Relaxed structures: Ga3Al2N3P2

In Ga3Al2N3P2, every Ga atom was replaced by B or In. Each began in the structure of Ga3Al2N3P2, and the atoms and the lattice relaxed within its symmetry.

Ga3Al2N3P2 (R3m), relaxed in r2SCAN+SOC:
{"group": "R3m", "cell": {"a": 3.42, "c": 42.589}, "sites": [["Al", "3a", 0, 0, 0.5997], ["Al", "3a", 0, 0, 0.9902], ["Ga", "3a", 0, 0, 0.2082], ["Ga", "3a", 0, 0, 0.403], ["Ga", "3a", 0, 0, 0.7958], ["N", "3a", 0, 0, 0.5556], ["N", "3a", 0, 0, 0.7501], ["N", "3a", 0, 0, 0.9457], ["P", "3a", 0, 0, 0.1534], ["P", "3a", 0, 0, 0.3483]]}

B3Al2N3P2 (R3m), unstable to distortion according to a learned potential, relaxed in PBEsol (doubtful: two programs disagree under PBEsol):
{"group": "R3m", "cell": {"a": 2.828, "c": 43.962}, "sites": [["Al", "3a", 0, 0, 0.0211], ["Al", "3a", 0, 0, 0.4142], ["B", "3a", 0, 0, 0.2003], ["B", "3a", 0, 0, 0.5803], ["B", "3a", 0, 0, 0.8022], ["N", "3a", 0, 0, 0.065], ["N", "3a", 0, 0, 0.2355], ["N", "3a", 0, 0, 0.4584], ["P", "3a", 0, 0, 0.6258], ["P", "3a", 0, 0, 0.8474]]}

B3Al2N3P2 (R3m), unstable to distortion according to a learned potential, relaxed in r2SCAN+SOC:
{"group": "R3m", "cell": {"a": 2.841, "c": 45.221}, "sites": [["Al", "3a", 0, 0, 0.5836], ["Al", "3a", 0, 0, 0.9745], ["B", "3a", 0, 0, 0.197], ["B", "3a", 0, 0, 0.4222], ["B", "3a", 0, 0, 0.8014], ["N", "3a", 0, 0, 0.5409], ["N", "3a", 0, 0, 0.767], ["N", "3a", 0, 0, 0.9321], ["P", "3a", 0, 0, 0.1532], ["P", "3a", 0, 0, 0.3781]]}

B3Al2N3P2 (R3m), unstable to distortion according to a learned potential, relaxed in HSE06:
{"group": "R3m", "cell": {"a": 2.829, "c": 43.76}, "sites": [["Al", "3a", 0, 0, 0.5859], ["Al", "3a", 0, 0, 0.9788], ["B", "3a", 0, 0, 0.1978], ["B", "3a", 0, 0, 0.4197], ["B", "3a", 0, 0, 0.7999], ["N", "3a", 0, 0, 0.5418], ["N", "3a", 0, 0, 0.7645], ["N", "3a", 0, 0, 0.935], ["P", "3a", 0, 0, 0.1525], ["P", "3a", 0, 0, 0.374]]}

B3Al2N3P2 (R3m), unstable to distortion according to a learned potential, relaxed in HISS:
{"group": "R3m", "cell": {"a": 2.819, "c": 43.694}, "sites": [["Al", "3a", 0, 0, 0.5857], ["Al", "3a", 0, 0, 0.9783], ["B", "3a", 0, 0, 0.1977], ["B", "3a", 0, 0, 0.42], ["B", "3a", 0, 0, 0.8001], ["N", "3a", 0, 0, 0.5418], ["N", "3a", 0, 0, 0.7648], ["N", "3a", 0, 0, 0.9346], ["P", "3a", 0, 0, 0.1526], ["P", "3a", 0, 0, 0.3744]]}

In3Al2N3P2 (R3m), relaxed in PBEsol:
{"group": "R3m", "cell": {"a": 3.605, "c": 45.192}, "sites": [["Al", "3a", 0, 0, 0.0118], ["Al", "3a", 0, 0, 0.3979], ["In", "3a", 0, 0, 0.2051], ["In", "3a", 0, 0, 0.6014], ["In", "3a", 0, 0, 0.7878], ["N", "3a", 0, 0, 0.0537], ["N", "3a", 0, 0, 0.2523], ["N", "3a", 0, 0, 0.4392], ["P", "3a", 0, 0, 0.6572], ["P", "3a", 0, 0, 0.8437]]}

In3Al2N3P2 (R3m), relaxed in r2SCAN+SOC:
{"group": "R3m", "cell": {"a": 3.619, "c": 45.213}, "sites": [["Al", "3a", 0, 0, 0.602], ["Al", "3a", 0, 0, 0.9883], ["In", "3a", 0, 0, 0.2121], ["In", "3a", 0, 0, 0.3986], ["In", "3a", 0, 0, 0.795], ["N", "3a", 0, 0, 0.5608], ["N", "3a", 0, 0, 0.7478], ["N", "3a", 0, 0, 0.9466], ["P", "3a", 0, 0, 0.1561], ["P", "3a", 0, 0, 0.3426]]}

In3Al2N3P2 (R3m), relaxed in HSE06:
{"group": "R3m", "cell": {"a": 3.614, "c": 45.101}, "sites": [["Al", "3a", 0, 0, 0.0117], ["Al", "3a", 0, 0, 0.3981], ["In", "3a", 0, 0, 0.2048], ["In", "3a", 0, 0, 0.6012], ["In", "3a", 0, 0, 0.7879], ["N", "3a", 0, 0, 0.0535], ["N", "3a", 0, 0, 0.2522], ["N", "3a", 0, 0, 0.4393], ["P", "3a", 0, 0, 0.6573], ["P", "3a", 0, 0, 0.8439]]}

In3Al2N3P2 (R3m), relaxed in HISS:
{"group": "R3m", "cell": {"a": 3.596, "c": 44.764}, "sites": [["Al", "3a", 0, 0, 0.0116], ["Al", "3a", 0, 0, 0.3984], ["In", "3a", 0, 0, 0.2045], ["In", "3a", 0, 0, 0.601], ["In", "3a", 0, 0, 0.7883], ["N", "3a", 0, 0, 0.0534], ["N", "3a", 0, 0, 0.252], ["N", "3a", 0, 0, 0.4396], ["P", "3a", 0, 0, 0.6571], ["P", "3a", 0, 0, 0.8441]]}

In3Al2N3P2 (R3m), held on the lattice of Ga3Al2N3P2, relaxed in r2SCAN:
{"group": "R3m", "cell": {"a": 3.42, "c": 42.592}, "sites": [["Al", "3a", 0, 0, 0.0121], ["Al", "3a", 0, 0, 0.3971], ["In", "3a", 0, 0, 0.2052], ["In", "3a", 0, 0, 0.6017], ["In", "3a", 0, 0, 0.7874], ["N", "3a", 0, 0, 0.0546], ["N", "3a", 0, 0, 0.2529], ["N", "3a", 0, 0, 0.4391], ["P", "3a", 0, 0, 0.6572], ["P", "3a", 0, 0, 0.8427]]}

In3Al2N3P2 (R3m), held on the lattice of Ga3Al2N3P2, relaxed in PBEsol:
{"group": "R3m", "cell": {"a": 3.409, "c": 42.709}, "sites": [["Al", "3a", 0, 0, 0.0124], ["Al", "3a", 0, 0, 0.3969], ["In", "3a", 0, 0, 0.2053], ["In", "3a", 0, 0, 0.6019], ["In", "3a", 0, 0, 0.7872], ["N", "3a", 0, 0, 0.0549], ["N", "3a", 0, 0, 0.2529], ["N", "3a", 0, 0, 0.4391], ["P", "3a", 0, 0, 0.657], ["P", "3a", 0, 0, 0.8424]]}

In3Al2N3P2 (R3m), held on the lattice of Ga3Al2N3P2, relaxed in r2SCAN+SOC:
{"group": "R3m", "cell": {"a": 3.42, "c": 42.591}, "sites": [["Al", "3a", 0, 0, 0.0121], ["Al", "3a", 0, 0, 0.3971], ["In", "3a", 0, 0, 0.2052], ["In", "3a", 0, 0, 0.6017], ["In", "3a", 0, 0, 0.7874], ["N", "3a", 0, 0, 0.0546], ["N", "3a", 0, 0, 0.2529], ["N", "3a", 0, 0, 0.4391], ["P", "3a", 0, 0, 0.6572], ["P", "3a", 0, 0, 0.8427]]}

In3Al2N3P2 (R3m), held on the lattice of Ga3Al2N3P2, relaxed in HSE06:
{"group": "R3m", "cell": {"a": 3.418, "c": 42.578}, "sites": [["Al", "3a", 0, 0, 0.6028], ["Al", "3a", 0, 0, 0.9878], ["In", "3a", 0, 0, 0.2126], ["In", "3a", 0, 0, 0.3984], ["In", "3a", 0, 0, 0.7949], ["N", "3a", 0, 0, 0.5608], ["N", "3a", 0, 0, 0.7471], ["N", "3a", 0, 0, 0.9454], ["P", "3a", 0, 0, 0.1573], ["P", "3a", 0, 0, 0.3429]]}

In3Al2N3P2 (R3m), held on the lattice of Ga3Al2N3P2, relaxed in HISS:
{"group": "R3m", "cell": {"a": 3.398, "c": 42.326}, "sites": [["Al", "3a", 0, 0, 0.6025], ["Al", "3a", 0, 0, 0.988], ["In", "3a", 0, 0, 0.2122], ["In", "3a", 0, 0, 0.3986], ["In", "3a", 0, 0, 0.7951], ["N", "3a", 0, 0, 0.5606], ["N", "3a", 0, 0, 0.7472], ["N", "3a", 0, 0, 0.9456], ["P", "3a", 0, 0, 0.157], ["P", "3a", 0, 0, 0.3431]]}
